Computed properties of PbHg2SnO5 (P3m1)

The starting structure is that of Ge2Sb2Te5 (P-3m1), with Sb replaced by equal parts of Pb and Sn and Te replaced by O and Ge replaced by Hg in one ordered arrangement.

We optimised the atoms and lattice with plane-wave r2SCAN+D3(BJ) in VASP, keeping the symmetry. For comparison we relaxed it with PBE+D3(BJ) (VASP).

Computing times, on virtual CPUs of a shared server
Method | k-points | One run
r2SCAN+D3(BJ) (VASP) | 11×11×2 | not given
r2SCAN+D3(BJ) (GPAW) | 11×11×2 | 2.6 min on 8 CPUs
PBE+D3(BJ) (VASP) | 11×11×2 | not given
LAK (VASP) | 11×11×2 | not given
One run is the wall time to compute the 9-atom cell from scratch, at fixed geometry with those k-points, plus any analysis of its bands, orbitals and charges, which differs between methods.

A machine-learned potential finds that this structure, once disturbed, distorts and gains at least 77 meV per atom. The density of states is a broadened average over interpolated bands, and can be 20% or more from the value at the Fermi level itself.

The crystal is trigonal (P3m1). Its primitive cell in JSON:
{"lattice_angstrom": [[3.3352, 0.0, 0.0], [-1.6676, 2.8883, 0.0], [0.0, 0.0, 14.6237]], "species": ["O", "O", "O", "O", "O", "Sn", "Hg", "Hg", "Pb"], "fractional": [[0.0, 0.0, 0.0417], [0.6667, 0.3333, 0.706], [0.3333, 0.6667, 0.2575], [0.3333, 0.6667, 0.5787], [0.6667, 0.3333, 0.4121], [0.0, 0.0, 0.6416], [0.3333, 0.6667, 0.9034], [0.6667, 0.3333, 0.1175], [0.0, 0.0, 0.3415]]}

Method | Formation energy (eV/atom) | Volume per atom (Å³) | Density of states at E_F (states/eV per atom)
r2SCAN+D3(BJ) | −0.818 | 15.65 | 0.16
PBE+D3(BJ) | −0.734 | 16.05 | 0.19

It has no band gap in r2SCAN+D3(BJ), and the states at the Fermi level are mainly O p and Hg s.